Magnetic moments of CoZn2V2O8 (C2/c)

The starting structure is that of Mg2NiNb2O8 (C2/c), with Ni replaced by Co, Mg replaced by Zn, and Nb replaced by V.

Method
VASP relaxed the atoms and the lattice in PBE+U, with PBE PAW potentials (O, V_pv, Co, Zn), a 520 eV cutoff, Gaussian smearing of 0.05 eV, U = 3.25 eV on V d, U = 3.32 eV on Co d and 4×4×5 k-points along the computed cell's own vectors. r2SCAN was run once at that geometry, with no U, from the same starting spins. The spins are collinear and spin–orbit coupling is left out, so no moment has an orbital part. An atom's moment is the part within a sphere round it, so the atoms' moments needn't add up to the cell's. In a test, such moments on V to Ni lay typically 0.2 to 0.4 μB from measured ordered moments. In a test, a search of spin orders like the one below ended with antiparallel spins for three in four known antiferromagnets, and with parallel ones for seven in eight ferromagnets.

Computing times, on virtual CPUs of a shared server
Method | k-points | Work | Runs | Total CPU time
PBE+U (VASP) | 4×4×5 | 1 cell of 26 atoms, relaxed | 11 | 16 h
r2SCAN (VASP) | 4×4×5 | 1 cell of 26 atoms, fixed geometry | 1 | 3 h
A total includes any relaxation, mostly from another method's geometry, and further runs for band edges, spin states, other properties or references, whose cells and meshes can differ.

The PBE+U formation energy is against the pure elements, each relaxed by the same method but with no U on V or Co. It includes the fitted corrections of Wang et al. (2021) that the Materials Project uses: −0.687 eV for each O, −1.700 eV for each V and −1.638 eV for each Co. In a test on known compounds, such values lay typically 0.05 eV per atom from measured enthalpies, and over 0.18 in one case of ten. It doesn't show whether the crystal is stable against other compounds.

Results
Net spin moment of the 26-atom cell: PBE+U gives 6.00 μB, r2SCAN gives 6.00 μB
Formation energy: PBE+U gives −1.982 eV/atom
Volume: PBE+U gives 10.59 Å³ per atom

In PBE+U the state given has parallel spins, and a gap at the computed k-points. Its spins started with sizes of 3 μB on V and 4 μB on Co. The crystal was first relaxed from a start with parallel spins, and one other pattern of signs was then tried at that geometry. The first state is the one given. The other had antiparallel spins that cancel, and lay 54 meV per atom of Co above it. An order that wasn't tried may lie lower. The same was done from low starting moments on Co, which ended 74 meV per atom higher, with up to 1.0 μB on Co. The relaxation kept the symmetry of the atoms and their starting spins. Any distortions of under 0.02 Å were then averaged out.

Structure
The crystal is monoclinic (C2/c). Its 26-atom cell in POSCAR format:
CoZn2V2O8
1.0
9.2887 -2.9237 0.0782
9.2887 2.9237 0.0782
0.0118 0 5.0701
O V Co Zn
16 4 2 4
Direct
0.183 0.9561 0.4294
0.0439 0.817 0.0706
0.817 0.0439 0.5706
0.9561 0.183 0.9294
0.4199 0.6976 0.8994
0.3024 0.5801 0.6006
0.5801 0.3024 0.1006
0.6976 0.4199 0.3994
0.275 0.0815 0.0474
0.9185 0.725 0.4526
0.8403 0.5378 0.1353
0.4622 0.1597 0.3647
0.1597 0.4622 0.8647
0.5378 0.8403 0.6353
0.0815 0.275 0.5474
0.725 0.9185 0.9526
0.2687 0.9595 0.7596
0.0405 0.7313 0.7404
0.7313 0.0405 0.2404
0.9595 0.2687 0.2596
0.6537 0.3463 0.75
0.3463 0.6537 0.25
0.4363 0.1265 0.744
0.8735 0.5637 0.756
0.5637 0.8735 0.256
0.1265 0.4363 0.244

Spin moments in μB, in the same order of atoms:
PBE+U: 0.00 0.00 0.00 0.00 0.01 0.01 0.01 0.01 0.00 0.00 0.00 0.00 0.00 0.00 0.00 0.00 0.12 0.12 0.12 0.12 2.70 2.70 0.00 0.00 0.00 0.00
r2SCAN: 0.02 0.02 0.02 0.02 0.03 0.03 0.03 0.03 0.01 0.01 0.00 0.00 0.00 0.00 0.01 0.01 0.09 0.09 0.09 0.09 2.65 2.65 0.00 0.00 0.00 0.00